Relaxed structures: Sc2GaAlO6

In Sc2GaAlO6, every O atom was replaced by S or Se. Each began in the structure of Sc2GaAlO6, and the atoms and the lattice relaxed within its symmetry.

Sc2GaAlS6 (R3), relaxed in PBEsol (VASP):
{"group": "R3", "cell": {"a": 6.291, "c": 16.776}, "sites": [["Al", "3a", 0, 0, 0.6528], ["Ga", "3a", 0, 0, 0.145], ["S", "9b", 0.0121, 0.6425, 0.917], ["S", "9b", 0.0144, 0.3089, 0.75], ["Sc", "3a", 0, 0, 0.3473], ["Sc", "3a", 0, 0, 0.8537]]}

Sc2GaAlS6 (R3), relaxed in LDA (CP2K):
{"group": "R3", "cell": {"a": 6.24, "c": 16.622}, "sites": [["Al", "3a", 0, 0, 0.3472], ["Ga", "3a", 0, 0, 0.8555], ["S", "9b", 0.0346, 0.6893, 0.4161], ["S", "9b", 0.0369, 0.3585, 0.9163], ["Sc", "3a", 0, 0, 0.1466], ["Sc", "3a", 0, 0, 0.6534]]}

Sc2GaAlSe6 (R3), relaxed in PBEsol (VASP):
{"group": "R3", "cell": {"a": 6.511, "c": 18.564}, "sites": [["Al", "3a", 0, 0, 0.6774], ["Ga", "3a", 0, 0, 0.0252], ["Sc", "3a", 0, 0, 0.3483], ["Sc", "3a", 0, 0, 0.8524], ["Se", "9b", 0.0017, 0.3213, 0.7618], ["Se", "9b", 0.0109, 0.6764, 0.6037]]}

Sc2GaAlSe6 (R3), relaxed in LDA (CP2K):
{"group": "R3", "cell": {"a": 6.463, "c": 18.307}, "sites": [["Al", "3a", 0, 0, 0.6772], ["Ga", "3a", 0, 0, 0.0255], ["Sc", "3a", 0, 0, 0.3483], ["Sc", "3a", 0, 0, 0.8524], ["Se", "9b", 0.0006, 0.3217, 0.7625], ["Se", "9b", 0.0093, 0.6757, 0.6031]]}
